Relaxed structures: Ba4Cu3O6Se

One point defect at a time was put into Ba4Cu3O6Se: Cu vacancy; Ar interstitial. The perfect cell has 28 atoms. Its lattice was held, and the atoms relaxed.

Ba4Cu3O6Se (Im-3m), relaxed in r2SCAN+rVV10:
{"group": "Im-3m", "cell": {"a": 7.809}, "sites": [["Ba", "8c", 0.25, 0.25, 0.25], ["Cu", "6b", 0, 0, 0.5], ["O", "12d", 0, 0.25, 0.5], ["Se", "2a", 0, 0, 0]]}

A neutral Cu vacancy in Ba4Cu3O6Se (Im-3m), 28-atom cell, relaxed in r2SCAN:
{"group": "P4/mmm", "cell": {"a": 7.844, "c": 7.844}, "sites": [["Ba", "8r", 0.2447, 0.2447, 0.2575], ["Cu", "1c", 0.5, 0.5, 0], ["Cu", "2e", 0, 0.5, 0.5], ["Cu", "2f", 0, 0.5, 0], ["O", "4i", 0, 0.5, 0.2506], ["O", "4m", 0, 0.2712, 0.5], ["O", "4n", 0.2502, 0.5, 0], ["Se", "1a", 0, 0, 0], ["Se", "1d", 0.5, 0.5, 0.5]]}

A neutral Cu vacancy in Ba4Cu3O6Se (Im-3m), 28-atom cell, relaxed in PBEsol:
{"group": "P4/mmm", "cell": {"a": 7.774, "c": 7.774}, "sites": [["Ba", "8r", 0.245, 0.245, 0.2572], ["Cu", "1c", 0.5, 0.5, 0], ["Cu", "2e", 0, 0.5, 0.5], ["Cu", "2f", 0, 0.5, 0], ["O", "4i", 0, 0.5, 0.2504], ["O", "4m", 0, 0.2689, 0.5], ["O", "4n", 0.2501, 0.5, 0], ["Se", "1a", 0, 0, 0], ["Se", "1d", 0.5, 0.5, 0.5]]}

A neutral Cu vacancy in Ba4Cu3O6Se (Im-3m), 28-atom cell, relaxed in r2SCAN+rVV10:
{"group": "P4/mmm", "cell": {"a": 7.809, "c": 7.809}, "sites": [["Ba", "8r", 0.2445, 0.2445, 0.2576], ["Cu", "1c", 0.5, 0.5, 0], ["Cu", "2e", 0, 0.5, 0.5], ["Cu", "2f", 0, 0.5, 0], ["O", "4i", 0, 0.5, 0.2506], ["O", "4m", 0, 0.2701, 0.5], ["O", "4n", 0.2501, 0.5, 0], ["Se", "1a", 0, 0, 0], ["Se", "1d", 0.5, 0.5, 0.5]]}

A neutral Ar interstitial in Ba4Cu3O6Se (Im-3m), 28-atom cell, relaxed in r2SCAN:
29
Lattice="7.8441 0 0 0 0 -7.8441 0 7.8441 0" pbc="T T T"
Cu 3.955 0 -7.834
O 3.956 1.965 -7.817
Cu 0.034 3.922 -7.834
O 1.999 3.922 -7.817
O 5.913 3.922 -7.817
O 3.956 5.879 -7.817
O 3.957 0 -5.86
Ba 2.084 2.051 -5.852
Ba 5.826 2.051 -5.852
O 0.034 3.922 -5.86
Ba 2.084 5.793 -5.852
Ba 5.826 5.793 -5.852
Ar 0.032 0 -5.84
Se 3.956 3.922 -3.981
O 2.083 0 -3.902
Cu 3.956 0 -3.891
O 5.829 0 -3.901
O 0.034 2.049 -3.902
Cu 0.034 3.922 -3.891
O 0.034 5.795 -3.902
Cu 0.035 0 -3.397
Ba 2.059 2.025 -2.004
Ba 5.854 2.025 -2.003
Ba 2.059 5.819 -2.004
Ba 5.854 5.82 -2.003
O 3.956 0 -1.939
O 0.034 3.922 -1.939
Se 0.034 0 -0.826
Cu 3.956 3.922 0

A neutral Ar interstitial in Ba4Cu3O6Se (Im-3m), 28-atom cell, relaxed in PBEsol:
29
Lattice="7.7736 0 0 0 0 -7.7736 0 7.7736 0" pbc="T T T"
Cu 3.92 0 -7.76
Cu 0.034 3.887 -7.76
Cu 3.92 3.887 -7.772
O 3.92 1.946 -7.745
O 1.98 3.887 -7.745
O 5.861 3.887 -7.745
O 3.92 5.827 -7.745
Ar 0.033 0 -5.815
O 3.921 0 -5.805
Ba 2.068 2.035 -5.791
Ba 5.772 2.035 -5.791
O 0.034 3.887 -5.805
Ba 2.068 5.739 -5.791
Ba 5.772 5.739 -5.791
O 2.049 0 -3.876
Cu 3.92 0 -3.855
O 5.791 0 -3.875
O 0.034 2.016 -3.875
Cu 0.034 3.887 -3.855
Se 3.92 3.887 -3.942
O 0.034 5.758 -3.875
Cu 0.034 0 -3.359
Ba 2.042 2.008 -1.984
Ba 5.799 2.008 -1.984
Ba 2.042 5.765 -1.984
Ba 5.799 5.765 -1.984
O 3.92 0 -1.919
O 0.033 3.887 -1.919
Se 0.034 0 -0.833

A neutral Ar interstitial in Ba4Cu3O6Se (Im-3m), 28-atom cell, relaxed in r2SCAN+rVV10:
29
Lattice="7.8095 0 0 0 0 -7.8095 0 7.8095 0" pbc="T T T"
Cu 3.938 0 -7.8
O 3.938 1.956 -7.785
Cu 0.034 3.905 -7.8
O 1.989 3.905 -7.786
O 5.887 3.905 -7.785
O 3.938 5.854 -7.785
Ar 0.032 0 -5.801
O 3.939 0 -5.834
Ba 2.074 2.04 -5.83
Ba 5.802 2.041 -5.829
O 0.034 3.905 -5.834
Ba 2.074 5.769 -5.83
Ba 5.802 5.769 -5.829
Se 3.938 3.905 -3.966
O 2.07 0 -3.885
Cu 3.939 0 -3.875
O 5.807 0 -3.884
O 0.034 2.036 -3.884
Cu 0.034 3.905 -3.875
O 0.034 5.773 -3.884
Cu 0.034 0 -3.37
Ba 2.051 2.018 -1.997
Ba 5.826 2.017 -1.996
Ba 2.051 5.792 -1.997
Ba 5.826 5.792 -1.996
O 3.938 0 -1.931
O 0.034 3.905 -1.931
Se 0.034 0 -0.806
Cu 3.938 3.905 -0.002
